Relaxed structures: Rb3NbO8

In Rb3NbO8, every Rb atom was replaced by Na, K or Cs. Each began in the structure of Rb3NbO8, and the atoms and the lattice relaxed within its symmetry.

Rb3NbO8 (I-42m), relaxed in PBEsol (VASP):
{"group": "I-42m", "cell": {"a": 7.084, "c": 7.944}, "sites": [["Nb", "2a", 0, 0, 0], ["O", "8i", 0.1375, 0.1375, 0.8129], ["O", "8i", 0.2066, 0.2066, 0.9785], ["Rb", "2b", 0, 0, 0.5], ["Rb", "4d", 0, 0.5, 0.25]]}

Na3NbO8 (I-42m), relaxed in PBEsol (VASP):
{"group": "I-42m", "cell": {"a": 6.197, "c": 7.78}, "sites": [["Na", "2b", 0, 0, 0.5], ["Na", "4d", 0, 0.5, 0.25], ["Nb", "2a", 0, 0, 0], ["O", "8i", 0.1604, 0.1604, 0.8102], ["O", "8i", 0.2338, 0.2338, 0.9832]]}

K3NbO8 (I-42m), relaxed in PBEsol (VASP):
{"group": "I-42m", "cell": {"a": 6.816, "c": 7.773}, "sites": [["K", "2b", 0, 0, 0.5], ["K", "4d", 0, 0.5, 0.25], ["Nb", "2a", 0, 0, 0], ["O", "8i", 0.1426, 0.1426, 0.8084], ["O", "8i", 0.2143, 0.2143, 0.9778]]}

Cs3NbO8 (I-42m), relaxed in PBEsol (VASP):
{"group": "I-42m", "cell": {"a": 7.398, "c": 8.181}, "sites": [["Cs", "2b", 0, 0, 0.5], ["Cs", "4d", 0, 0.5, 0.25], ["Nb", "2a", 0, 0, 0], ["O", "8i", 0.132, 0.132, 0.8186], ["O", "8i", 0.1981, 0.1981, 0.9793]]}

Cs3NbO8 (I-42m), held on the lattice of Rb3NbO8, relaxed in PBE (GPAW):
{"group": "I-42m", "cell": {"a": 7.176, "c": 8.268}, "sites": [["Cs", "2b", 0, 0, 0.5], ["Cs", "4d", 0, 0.5, 0.25], ["Nb", "2a", 0, 0, 0], ["O", "8i", 0.1325, 0.1325, 0.8213], ["O", "8i", 0.2021, 0.2021, 0.9799]]}

Cs3NbO8 (I-42m), held on the lattice of Rb3NbO8, relaxed in PBEsol (VASP):
{"group": "I-42m", "cell": {"a": 7.084, "c": 7.944}, "sites": [["Cs", "2b", 0, 0, 0.5], ["Cs", "4d", 0, 0.5, 0.25], ["Nb", "2a", 0, 0, 0], ["O", "8i", 0.136, 0.136, 0.8142], ["O", "8i", 0.2056, 0.2056, 0.979]]}
